Computed properties of Pt12SnPb3 (Im-3m)

This crystal was built from Pt3Sn (Pm-3m) by replacing 75% of the Sn by Pb in an ordered pattern.

r2SCAN: meta-GGA DFT (VASP), gave the structure
PBEsol: plane-wave DFT (VASP), relaxed for itself
PET-OMAD-S: machine-learned potential, relaxed for itself
vdW-DF2: plane-wave DFT (VASP), relaxed for itself

Computing times, on virtual CPUs of a shared Intel Xeon server
Method | k-points | One run
r2SCAN (VASP) | 6×6×6 | 6.1 min on 2 CPUs
PBEsol (VASP) | 6×6×6 | 2.4 min on 2 CPUs
vdW-DF2 (VASP) | 6×6×6 | 2.7 min on 6 CPUs
HSE06 (VASP) | 3×3×3 | 18 min on 16 CPUs
PET-OMAD-S | n/a | under 1 s on 1 CPU
One run is the wall time to compute the 16-atom cell from scratch, at fixed geometry with those k-points, plus any analysis of its bands, orbitals and charges, which differs between methods.

vdW-DF2 is the second nonlocal van der Waals functional, made for molecules.

The crystal is cubic (Im-3m). Its primitive cell in POSCAR format:
Pt12SnPb3
1.0
4.0816 4.0816 4.0816
-4.0816 4.0816 -4.0816
-4.0816 -4.0816 4.0816
Pb Sn Pt
3 1 12
Direct
0 0 0
0 0.5 0.5
0.5 0 0.5
0.5 0.5 0
0.5 0.2527 0.2473
0.5 0.7473 0.7527
0.0054 0.2527 0.7527
0.9946 0.7473 0.2473
0.2527 0.7473 0
0.2527 0.2527 0.5054
0.7473 0.7473 0.4946
0.7473 0.2527 0
0.2527 0.0054 0.7527
0.2527 0.5 0.2473
0.7473 0.9946 0.2473
0.7473 0.5 0.7527

Property | Method and value
Formation energy (eV/atom) | r2SCAN gives −0.184, PBEsol gives −0.161, PET-OMAD-S gives −0.172, vdW-DF2 gives −0.107
Volume per atom (Å³) | r2SCAN gives 17.00, PBEsol gives 16.65, PET-OMAD-S gives 16.66, vdW-DF2 gives 19.56
Bulk modulus (GPa) | PET-OMAD-S gives 188

It has no band gap in r2SCAN.

At 0 K, PET-OMAD-S finds no imaginary vibration at the zone centre.